Relaxed structures: Sn3GeS2Se6

Biaxial strain was applied to Sn3GeS2Se6 in the (0001) plane. Positive strain is tensile. The atoms and the rest of the lattice relaxed, so that the only stress is the imposed one.

Sn3GeS2Se6 (P3m1), relaxed in rVV10 (our DFT code):
{"group": "P3m1", "cell": {"a": 3.832, "c": 23.896}, "sites": [["Ge", "1a", 0, 0, 0.7494], ["S", "1c", "2/3", "1/3", 0.187], ["S", "1c", "2/3", "1/3", 0.4365], ["Se", "1b", "1/3", "2/3", 0.0678], ["Se", "1b", "1/3", "2/3", 0.3169], ["Se", "1b", "1/3", "2/3", 0.5666], ["Se", "1b", "1/3", "2/3", 0.8121], ["Se", "1c", "2/3", "1/3", 0.6866], ["Se", "1c", "2/3", "1/3", 0.9306], ["Sn", "1a", 0, 0, 0.2488], ["Sn", "1a", 0, 0, 0.4983], ["Sn", "1a", 0, 0, 0.9994]]}

Sn3GeS2Se6 (P3m1), relaxed in HSE06+D3(BJ) (VASP):
{"group": "P3m1", "cell": {"a": 3.684, "c": 23.559}, "sites": [["Ge", "1a", 0, 0, 0.7493], ["S", "1c", "2/3", "1/3", 0.1876], ["S", "1c", "2/3", "1/3", 0.4372], ["Se", "1b", "1/3", "2/3", 0.0673], ["Se", "1b", "1/3", "2/3", 0.316], ["Se", "1b", "1/3", "2/3", 0.5656], ["Se", "1b", "1/3", "2/3", 0.8103], ["Se", "1c", "2/3", "1/3", 0.6881], ["Se", "1c", "2/3", "1/3", 0.9319], ["Sn", "1a", 0, 0, 0.2487], ["Sn", "1a", 0, 0, 0.4982], ["Sn", "1a", 0, 0, 0.9997]]}

Sn3GeS2Se6 (P3m1), relaxed in LDA (CP2K):
{"group": "P3m1", "cell": {"a": 3.71, "c": 23.224}, "sites": [["Ge", "1a", 0, 0, 0.7497], ["S", "1c", "2/3", "1/3", 0.1863], ["S", "1c", "2/3", "1/3", 0.4353], ["Se", "1b", "1/3", "2/3", 0.0685], ["Se", "1b", "1/3", "2/3", 0.317], ["Se", "1b", "1/3", "2/3", 0.5662], ["Se", "1b", "1/3", "2/3", 0.8123], ["Se", "1c", "2/3", "1/3", 0.687], ["Se", "1c", "2/3", "1/3", 0.931], ["Sn", "1a", 0, 0, 0.2488], ["Sn", "1a", 0, 0, 0.4979], ["Sn", "1a", 0, 0, 0]]}

Sn3GeS2Se6 (P3m1), -1.6% biaxial strain in the (0001) plane, relaxed in r2SCAN+D3(BJ) (our DFT code):
{"group": "P3m1", "cell": {"a": 3.669, "c": 24.838}, "sites": [["Ge", "1a", 0, 0, 0.7492], ["S", "1c", "2/3", "1/3", 0.1898], ["S", "1c", "2/3", "1/3", 0.4388], ["Se", "1b", "1/3", "2/3", 0.0653], ["Se", "1b", "1/3", "2/3", 0.314], ["Se", "1b", "1/3", "2/3", 0.563], ["Se", "1b", "1/3", "2/3", 0.8082], ["Se", "1c", "2/3", "1/3", 0.69], ["Se", "1c", "2/3", "1/3", 0.9346], ["Sn", "1a", 0, 0, 0.0001], ["Sn", "1a", 0, 0, 0.249], ["Sn", "1a", 0, 0, 0.4979]]}

Sn3GeS2Se6 (P3m1), -1.6% biaxial strain in the (0001) plane, relaxed in rVV10 (our DFT code):
{"group": "P3m1", "cell": {"a": 3.771, "c": 24.341}, "sites": [["Ge", "1a", 0, 0, 0.7492], ["S", "1c", "2/3", "1/3", 0.1875], ["S", "1c", "2/3", "1/3", 0.4364], ["Se", "1b", "1/3", "2/3", 0.068], ["Se", "1b", "1/3", "2/3", 0.3165], ["Se", "1b", "1/3", "2/3", 0.5656], ["Se", "1b", "1/3", "2/3", 0.8113], ["Se", "1c", "2/3", "1/3", 0.687], ["Se", "1c", "2/3", "1/3", 0.9317], ["Sn", "1a", 0, 0, 0], ["Sn", "1a", 0, 0, 0.2489], ["Sn", "1a", 0, 0, 0.4978]]}

Sn3GeS2Se6 (P3m1), -1.6% biaxial strain in the (0001) plane, relaxed in HSE06+D3(BJ) (VASP):
{"group": "P3m1", "cell": {"a": 3.625, "c": 23.855}, "sites": [["Ge", "1a", 0, 0, 0.7494], ["S", "1c", "2/3", "1/3", 0.1875], ["S", "1c", "2/3", "1/3", 0.4369], ["Se", "1b", "1/3", "2/3", 0.0674], ["Se", "1b", "1/3", "2/3", 0.3161], ["Se", "1b", "1/3", "2/3", 0.5655], ["Se", "1b", "1/3", "2/3", 0.8103], ["Se", "1c", "2/3", "1/3", 0.6883], ["Se", "1c", "2/3", "1/3", 0.932], ["Sn", "1a", 0, 0, 0.2487], ["Sn", "1a", 0, 0, 0.498], ["Sn", "1a", 0, 0, 0.9998]]}

Sn3GeS2Se6 (P3m1), -1.6% biaxial strain in the (0001) plane, relaxed in LDA (CP2K):
{"group": "P3m1", "cell": {"a": 3.65, "c": 23.709}, "sites": [["Ge", "1a", 0, 0, 0.7494], ["S", "1c", "2/3", "1/3", 0.1869], ["S", "1c", "2/3", "1/3", 0.4354], ["Se", "1b", "1/3", "2/3", 0.0686], ["Se", "1b", "1/3", "2/3", 0.3165], ["Se", "1b", "1/3", "2/3", 0.5651], ["Se", "1b", "1/3", "2/3", 0.8113], ["Se", "1c", "2/3", "1/3", 0.6874], ["Se", "1c", "2/3", "1/3", 0.9324], ["Sn", "1a", 0, 0, 0.0006], ["Sn", "1a", 0, 0, 0.2489], ["Sn", "1a", 0, 0, 0.4974]]}

Sn3GeS2Se6 (P3m1), -0.8% biaxial strain in the (0001) plane, relaxed in r2SCAN+D3(BJ) (our DFT code):
{"group": "P3m1", "cell": {"a": 3.699, "c": 24.691}, "sites": [["Ge", "1a", 0, 0, 0.7493], ["S", "1c", "2/3", "1/3", 0.1898], ["S", "1c", "2/3", "1/3", 0.4388], ["Se", "1b", "1/3", "2/3", 0.0653], ["Se", "1b", "1/3", "2/3", 0.3139], ["Se", "1b", "1/3", "2/3", 0.563], ["Se", "1b", "1/3", "2/3", 0.8084], ["Se", "1c", "2/3", "1/3", 0.69], ["Se", "1c", "2/3", "1/3", 0.9346], ["Sn", "1a", 0, 0, 0.0001], ["Sn", "1a", 0, 0, 0.2489], ["Sn", "1a", 0, 0, 0.4979]]}

Sn3GeS2Se6 (P3m1), -0.8% biaxial strain in the (0001) plane, relaxed in rVV10 (our DFT code):
{"group": "P3m1", "cell": {"a": 3.801, "c": 24.124}, "sites": [["Ge", "1a", 0, 0, 0.7494], ["S", "1c", "2/3", "1/3", 0.1872], ["S", "1c", "2/3", "1/3", 0.4365], ["Se", "1b", "1/3", "2/3", 0.0679], ["Se", "1b", "1/3", "2/3", 0.3167], ["Se", "1b", "1/3", "2/3", 0.5661], ["Se", "1b", "1/3", "2/3", 0.8117], ["Se", "1c", "2/3", "1/3", 0.6868], ["Se", "1c", "2/3", "1/3", 0.9311], ["Sn", "1a", 0, 0, 0.2488], ["Sn", "1a", 0, 0, 0.4981], ["Sn", "1a", 0, 0, 0.9997]]}

Sn3GeS2Se6 (P3m1), -0.8% biaxial strain in the (0001) plane, relaxed in HSE06+D3(BJ) (VASP):
{"group": "P3m1", "cell": {"a": 3.654, "c": 23.708}, "sites": [["Ge", "1a", 0, 0, 0.7493], ["S", "1c", "2/3", "1/3", 0.1876], ["S", "1c", "2/3", "1/3", 0.437], ["Se", "1b", "1/3", "2/3", 0.0674], ["Se", "1b", "1/3", "2/3", 0.3161], ["Se", "1b", "1/3", "2/3", 0.5656], ["Se", "1b", "1/3", "2/3", 0.8103], ["Se", "1c", "2/3", "1/3", 0.6883], ["Se", "1c", "2/3", "1/3", 0.9319], ["Sn", "1a", 0, 0, 0.2487], ["Sn", "1a", 0, 0, 0.4981], ["Sn", "1a", 0, 0, 0.9998]]}

Sn3GeS2Se6 (P3m1), -0.8% biaxial strain in the (0001) plane, relaxed in LDA (CP2K):
{"group": "P3m1", "cell": {"a": 3.68, "c": 23.477}, "sites": [["Ge", "1a", 0, 0, 0.7496], ["S", "1c", "2/3", "1/3", 0.1866], ["S", "1c", "2/3", "1/3", 0.4354], ["Se", "1b", "1/3", "2/3", 0.0685], ["Se", "1b", "1/3", "2/3", 0.3167], ["Se", "1b", "1/3", "2/3", 0.5656], ["Se", "1b", "1/3", "2/3", 0.8118], ["Se", "1c", "2/3", "1/3", 0.6872], ["Se", "1c", "2/3", "1/3", 0.9318], ["Sn", "1a", 0, 0, 0.0003], ["Sn", "1a", 0, 0, 0.2488], ["Sn", "1a", 0, 0, 0.4976]]}

Sn3GeS2Se6 (P3m1), +0.8% biaxial strain in the (0001) plane, relaxed in r2SCAN+D3(BJ) (our DFT code):
{"group": "P3m1", "cell": {"a": 3.758, "c": 24.366}, "sites": [["Ge", "1a", 0, 0, 0.7493], ["S", "1c", "2/3", "1/3", 0.1898], ["S", "1c", "2/3", "1/3", 0.439], ["Se", "1b", "1/3", "2/3", 0.0652], ["Se", "1b", "1/3", "2/3", 0.3139], ["Se", "1b", "1/3", "2/3", 0.5632], ["Se", "1b", "1/3", "2/3", 0.8087], ["Se", "1c", "2/3", "1/3", 0.6898], ["Se", "1c", "2/3", "1/3", 0.9343], ["Sn", "1a", 0, 0, 0.2488], ["Sn", "1a", 0, 0, 0.498], ["Sn", "1a", 0, 0, 0.9999]]}

Sn3GeS2Se6 (P3m1), +0.8% biaxial strain in the (0001) plane, relaxed in rVV10 (our DFT code):
{"group": "P3m1", "cell": {"a": 3.863, "c": 23.65}, "sites": [["Ge", "1a", 0, 0, 0.7496], ["S", "1c", "2/3", "1/3", 0.1866], ["S", "1c", "2/3", "1/3", 0.4366], ["Se", "1b", "1/3", "2/3", 0.0677], ["Se", "1b", "1/3", "2/3", 0.317], ["Se", "1b", "1/3", "2/3", 0.5673], ["Se", "1b", "1/3", "2/3", 0.8126], ["Se", "1c", "2/3", "1/3", 0.6865], ["Se", "1c", "2/3", "1/3", 0.9298], ["Sn", "1a", 0, 0, 0.2487], ["Sn", "1a", 0, 0, 0.4986], ["Sn", "1a", 0, 0, 0.999]]}

Sn3GeS2Se6 (P3m1), +0.8% biaxial strain in the (0001) plane, relaxed in HSE06+D3(BJ) (VASP):
{"group": "P3m1", "cell": {"a": 3.713, "c": 23.393}, "sites": [["Ge", "1a", 0, 0, 0.7493], ["S", "1c", "2/3", "1/3", 0.1877], ["S", "1c", "2/3", "1/3", 0.4372], ["Se", "1b", "1/3", "2/3", 0.0672], ["Se", "1b", "1/3", "2/3", 0.3161], ["Se", "1b", "1/3", "2/3", 0.5657], ["Se", "1b", "1/3", "2/3", 0.8104], ["Se", "1c", "2/3", "1/3", 0.6881], ["Se", "1c", "2/3", "1/3", 0.9317], ["Sn", "1a", 0, 0, 0.2487], ["Sn", "1a", 0, 0, 0.4982], ["Sn", "1a", 0, 0, 0.9996]]}

Sn3GeS2Se6 (P3m1), +0.8% biaxial strain in the (0001) plane, relaxed in LDA (CP2K):
{"group": "P3m1", "cell": {"a": 3.739, "c": 22.938}, "sites": [["Ge", "1a", 0, 0, 0.7499], ["S", "1c", "2/3", "1/3", 0.1858], ["S", "1c", "2/3", "1/3", 0.4354], ["Se", "1b", "1/3", "2/3", 0.0685], ["Se", "1b", "1/3", "2/3", 0.3173], ["Se", "1b", "1/3", "2/3", 0.5671], ["Se", "1b", "1/3", "2/3", 0.8129], ["Se", "1c", "2/3", "1/3", 0.6867], ["Se", "1c", "2/3", "1/3", 0.93], ["Sn", "1a", 0, 0, 0.2487], ["Sn", "1a", 0, 0, 0.4983], ["Sn", "1a", 0, 0, 0.9995]]}

Sn3GeS2Se6 (P3m1), +1.6% biaxial strain in the (0001) plane, relaxed in r2SCAN+D3(BJ) (our DFT code):
{"group": "P3m1", "cell": {"a": 3.788, "c": 24.187}, "sites": [["Ge", "1a", 0, 0, 0.7494], ["S", "1c", "2/3", "1/3", 0.1898], ["S", "1c", "2/3", "1/3", 0.4391], ["Se", "1b", "1/3", "2/3", 0.065], ["Se", "1b", "1/3", "2/3", 0.314], ["Se", "1b", "1/3", "2/3", 0.5634], ["Se", "1b", "1/3", "2/3", 0.8088], ["Se", "1c", "2/3", "1/3", 0.6898], ["Se", "1c", "2/3", "1/3", 0.934], ["Sn", "1a", 0, 0, 0.2489], ["Sn", "1a", 0, 0, 0.4982], ["Sn", "1a", 0, 0, 0.9997]]}

Sn3GeS2Se6 (P3m1), +1.6% biaxial strain in the (0001) plane, relaxed in rVV10 (our DFT code):
{"group": "P3m1", "cell": {"a": 3.893, "c": 23.23}, "sites": [["Ge", "1a", 0, 0, 0.7497], ["S", "1c", "2/3", "1/3", 0.1857], ["S", "1c", "2/3", "1/3", 0.4367], ["Se", "1b", "1/3", "2/3", 0.0677], ["Se", "1b", "1/3", "2/3", 0.3177], ["Se", "1b", "1/3", "2/3", 0.5691], ["Se", "1b", "1/3", "2/3", 0.8134], ["Se", "1c", "2/3", "1/3", 0.686], ["Se", "1c", "2/3", "1/3", 0.9278], ["Sn", "1a", 0, 0, 0.2486], ["Sn", "1a", 0, 0, 0.4994], ["Sn", "1a", 0, 0, 0.9981]]}

Sn3GeS2Se6 (P3m1), +1.6% biaxial strain in the (0001) plane, relaxed in HSE06+D3(BJ) (VASP):
{"group": "P3m1", "cell": {"a": 3.743, "c": 23.211}, "sites": [["Ge", "1a", 0, 0, 0.7493], ["S", "1c", "2/3", "1/3", 0.1877], ["S", "1c", "2/3", "1/3", 0.4373], ["Se", "1b", "1/3", "2/3", 0.0671], ["Se", "1b", "1/3", "2/3", 0.3162], ["Se", "1b", "1/3", "2/3", 0.5659], ["Se", "1b", "1/3", "2/3", 0.8105], ["Se", "1c", "2/3", "1/3", 0.688], ["Se", "1c", "2/3", "1/3", 0.9314], ["Sn", "1a", 0, 0, 0.2487], ["Sn", "1a", 0, 0, 0.4984], ["Sn", "1a", 0, 0, 0.9994]]}

Sn3GeS2Se6 (P3m1), +1.6% biaxial strain in the (0001) plane, relaxed in LDA (CP2K):
{"group": "P3m1", "cell": {"a": 3.769, "c": 22.454}, "sites": [["Ge", "1a", 0, 0, 0.7503], ["S", "1c", "2/3", "1/3", 0.1844], ["S", "1c", "2/3", "1/3", 0.4352], ["Se", "1b", "1/3", "2/3", 0.0685], ["Se", "1b", "1/3", "2/3", 0.318], ["Se", "1b", "1/3", "2/3", 0.5691], ["Se", "1b", "1/3", "2/3", 0.8142], ["Se", "1c", "2/3", "1/3", 0.6865], ["Se", "1c", "2/3", "1/3", 0.9277], ["Sn", "1a", 0, 0, 0.2484], ["Sn", "1a", 0, 0, 0.4991], ["Sn", "1a", 0, 0, 0.9985]]}

Sn3GeS2Se6 (P3m1), +1.6% biaxial strain in the (0001) plane, other dimensions held, relaxed in r2SCAN+D3(BJ) (our DFT code):
{"group": "P3m1", "cell": {"a": 3.788, "c": 24.535}, "sites": [["Ge", "1a", 0, 0, 0.7491], ["S", "1c", "2/3", "1/3", 0.1908], ["S", "1c", "2/3", "1/3", 0.44], ["Se", "1b", "1/3", "2/3", 0.0642], ["Se", "1b", "1/3", "2/3", 0.3134], ["Se", "1b", "1/3", "2/3", 0.5626], ["Se", "1b", "1/3", "2/3", 0.8078], ["Se", "1c", "2/3", "1/3", 0.6902], ["Se", "1c", "2/3", "1/3", 0.9348], ["Sn", "1a", 0, 0, 0.2492], ["Sn", "1a", 0, 0, 0.4983], ["Sn", "1a", 0, 0, 0.9996]]}

Sn3GeS2Se6 (P3m1), +1.6% biaxial strain in the (0001) plane, other dimensions held, relaxed in rVV10 (our DFT code):
{"group": "P3m1", "cell": {"a": 3.893, "c": 23.906}, "sites": [["Ge", "1a", 0, 0, 0.7498], ["S", "1c", "2/3", "1/3", 0.1875], ["S", "1c", "2/3", "1/3", 0.438], ["Se", "1b", "1/3", "2/3", 0.0661], ["Se", "1b", "1/3", "2/3", 0.3161], ["Se", "1b", "1/3", "2/3", 0.5669], ["Se", "1b", "1/3", "2/3", 0.812], ["Se", "1c", "2/3", "1/3", 0.6875], ["Se", "1c", "2/3", "1/3", 0.93], ["Sn", "1a", 0, 0, 0.2487], ["Sn", "1a", 0, 0, 0.4992], ["Sn", "1a", 0, 0, 0.9983]]}

Sn3GeS2Se6 (P3m1), +1.6% biaxial strain in the (0001) plane, other dimensions held, relaxed in HSE06+D3(BJ) (VASP):
{"group": "P3m1", "cell": {"a": 3.743, "c": 23.558}, "sites": [["Ge", "1a", 0, 0, 0.7495], ["S", "1c", "2/3", "1/3", 0.1884], ["S", "1c", "2/3", "1/3", 0.4381], ["Se", "1b", "1/3", "2/3", 0.0663], ["Se", "1b", "1/3", "2/3", 0.3152], ["Se", "1b", "1/3", "2/3", 0.565], ["Se", "1b", "1/3", "2/3", 0.8099], ["Se", "1c", "2/3", "1/3", 0.6889], ["Se", "1c", "2/3", "1/3", 0.9323], ["Sn", "1a", 0, 0, 0.2486], ["Sn", "1a", 0, 0, 0.4983], ["Sn", "1a", 0, 0, 0.9994]]}

Sn3GeS2Se6 (P3m1), +1.6% biaxial strain in the (0001) plane, other dimensions held, relaxed in LDA (CP2K):
{"group": "P3m1", "cell": {"a": 3.769, "c": 23.23}, "sites": [["Ge", "1a", 0, 0, 0.7506], ["S", "1c", "2/3", "1/3", 0.1866], ["S", "1c", "2/3", "1/3", 0.4367], ["Se", "1b", "1/3", "2/3", 0.0667], ["Se", "1b", "1/3", "2/3", 0.316], ["Se", "1b", "1/3", "2/3", 0.5662], ["Se", "1b", "1/3", "2/3", 0.8127], ["Se", "1c", "2/3", "1/3", 0.6884], ["Se", "1c", "2/3", "1/3", 0.9304], ["Sn", "1a", 0, 0, 0.2485], ["Sn", "1a", 0, 0, 0.4985], ["Sn", "1a", 0, 0, 0.9988]]}
